In2GaBAl4N8 (Cm)

This crystal was derived from InGaAl2N4 (Pm; itself made from AlN by substitution) by replacing 50% of the Ga by B in an ordered pattern.

Method
Structure relaxed by PBEsol in the program Quantum ESPRESSO. Also run on that structure: the hybrid HSE06@PBE (GPAW). Relaxed separately: the machine-learned potential PET-OMAD-S.

Computing times, on virtual CPUs of a shared server
Method | k-points | One run
PBEsol (Quantum ESPRESSO) | 5×5×5 | not given
r2SCAN (GPAW) | 5×5×5 | 10 min on 6 CPUs
HSE06@PBE (GPAW) | 3×3×3 | 4.1 min on 4 CPUs
PET-OMAD-S | n/a | under 1 s on 1 CPU
One run is the wall time to compute the 16-atom cell from scratch, at fixed geometry with those k-points, plus any analysis of its bands, orbitals and charges, which differs between methods.

Structure
The crystal is monoclinic (Cm). Its primitive cell in extended XYZ format, in Å:
16
Lattice="-5.1185 -3.1494 0.0138 5.1185 -3.1494 -0.0138 -0.0148 3.1494 5.5021" pbc="T T T"
N 0.63 -4.556 1
N 0.63 -1.743 1
N -1.887 -1.546 4.75
N -1.887 1.546 4.75
N 0.499 0 3.691
N 0.307 -3.149 3.476
N -1.673 -3.149 1.666
N 3.217 -3.149 1.7
Al -2.533 -1.561 0.946
Al 2.585 -1.588 0.932
Al -0.044 -1.535 4.623
Al -0.044 1.535 4.623
B -0.057 -3.149 1.805
Ga 0 0 1.825
In 2.625 0 3.599
In -2.694 0 3.63

Properties
Property | Method and value
Band gap (eV) | PBEsol gives 1.91, HSE06@PBE gives 3.18
Formation energy (eV/atom) | PBEsol gives −0.785, PET-OMAD-S gives −0.780
Volume per atom (Å³) | PBEsol gives 11.09, PET-OMAD-S gives 11.11
Bulk modulus (GPa) | PET-OMAD-S gives 183
Harmonic-mean electron mass (m_e) | PBEsol gives 0.242
Harmonic-mean hole mass (m_e) | PBEsol gives 0.72

In PBEsol the gap is direct in this ordered cell; the valence edge is mainly N p.

Stability
At 0 K, PET-OMAD-S finds no imaginary vibration at the zone centre. Its PBEsol energy of mixing from InGaAl2N4 and InBAl2N4 in the Pm structure is +21 meV/atom.